Relaxed structures: Ti2SnPtSe8

In Ti2SnPtSe8, every Se atom was replaced by S or Te. Each began in the structure of Ti2SnPtSe8, and the atoms and the lattice relaxed within its symmetry.

Ti2SnPtSe8 (P2/m), unstable to distortion according to a learned potential, relaxed in r2SCAN+D3(BJ) (VASP):
{"group": "P2/m", "cell": {"a": 6.376, "b": 3.667, "c": 11.821, "beta": 90.9}, "sites": [["Pt", "1a", 0, 0, 0], ["Se", "2m", 0.3259, 0, 0.8777], ["Se", "2m", 0.3459, 0, 0.3699], ["Se", "2n", 0.1639, 0.5, 0.1188], ["Se", "2n", 0.1839, 0.5, 0.6313], ["Sn", "1c", 0, 0, 0.5], ["Ti", "1e", 0.5, 0.5, 0], ["Ti", "1h", 0.5, 0.5, 0.5]]}

Ti2SnPtSe8 (P2/m), unstable to distortion according to a learned potential, relaxed in rev-vdW-DF2 (Quantum ESPRESSO):
{"group": "P2/m", "cell": {"a": 6.438, "b": 3.661, "c": 11.75, "beta": 90.48}, "sites": [["Pt", "1a", 0, 0, 0], ["Se", "2m", 0.3275, 0, 0.8761], ["Se", "2m", 0.3475, 0, 0.3673], ["Se", "2n", 0.165, 0.5, 0.1208], ["Se", "2n", 0.1916, 0.5, 0.6343], ["Sn", "1c", 0, 0, 0.5], ["Ti", "1e", 0.5, 0.5, 0], ["Ti", "1h", 0.5, 0.5, 0.5]]}

Ti2SnPtS8 (P2/m), unstable to distortion according to a learned potential, relaxed in rev-vdW-DF2 (Quantum ESPRESSO):
{"group": "P2/m", "cell": {"a": 6.104, "b": 3.52, "c": 11.209, "beta": 91.04}, "sites": [["Pt", "1a", 0, 0, 0], ["S", "2m", 0.3273, 0, 0.8783], ["S", "2m", 0.3484, 0, 0.3707], ["S", "2n", 0.165, 0.5, 0.1187], ["S", "2n", 0.1841, 0.5, 0.6311], ["Sn", "1c", 0, 0, 0.5], ["Ti", "1e", 0.5, 0.5, 0], ["Ti", "1h", 0.5, 0.5, 0.5]]}

Ti2SnPtTe8 (P2/m), unstable to distortion according to a learned potential, relaxed in rev-vdW-DF2 (Quantum ESPRESSO):
{"group": "P2/m", "cell": {"a": 7.181, "b": 3.893, "c": 12.202, "beta": 92.75}, "sites": [["Pt", "1a", 0, 0, 0], ["Sn", "1c", 0, 0, 0.5], ["Te", "2m", 0.3328, 0, 0.1262], ["Te", "2m", 0.3576, 0, 0.6384], ["Te", "2n", 0.1596, 0.5, 0.8792], ["Te", "2n", 0.1918, 0.5, 0.3591], ["Ti", "1e", 0.5, 0.5, 0], ["Ti", "1h", 0.5, 0.5, 0.5]]}

Ti2SnPtS8 (P2/m), held on the lattice of Ti2SnPtSe8, relaxed in r2SCAN+D3(BJ) (VASP):
{"group": "P2/m", "cell": {"a": 6.376, "b": 3.668, "c": 11.821, "beta": 90.91}, "sites": [["Pt", "1a", 0, 0, 0], ["S", "2m", 0.3235, 0, 0.8924], ["S", "2m", 0.3467, 0, 0.3843], ["S", "2n", 0.161, 0.5, 0.1045], ["S", "2n", 0.1783, 0.5, 0.6182], ["Sn", "1c", 0, 0, 0.5], ["Ti", "1e", 0.5, 0.5, 0], ["Ti", "1h", 0.5, 0.5, 0.5]]}

Ti2SnPtS8 (P2/m), held on the lattice of Ti2SnPtSe8, relaxed in rev-vdW-DF2 (Quantum ESPRESSO):
{"group": "P2/m", "cell": {"a": 6.437, "b": 3.661, "c": 11.751, "beta": 90.49}, "sites": [["Pt", "1a", 0, 0, 0], ["S", "2m", 0.3248, 0, 0.8915], ["S", "2m", 0.3504, 0, 0.3824], ["S", "2n", 0.1617, 0.5, 0.1058], ["S", "2n", 0.1824, 0.5, 0.6205], ["Sn", "1c", 0, 0, 0.5], ["Ti", "1e", 0.5, 0.5, 0], ["Ti", "1h", 0.5, 0.5, 0.5]]}
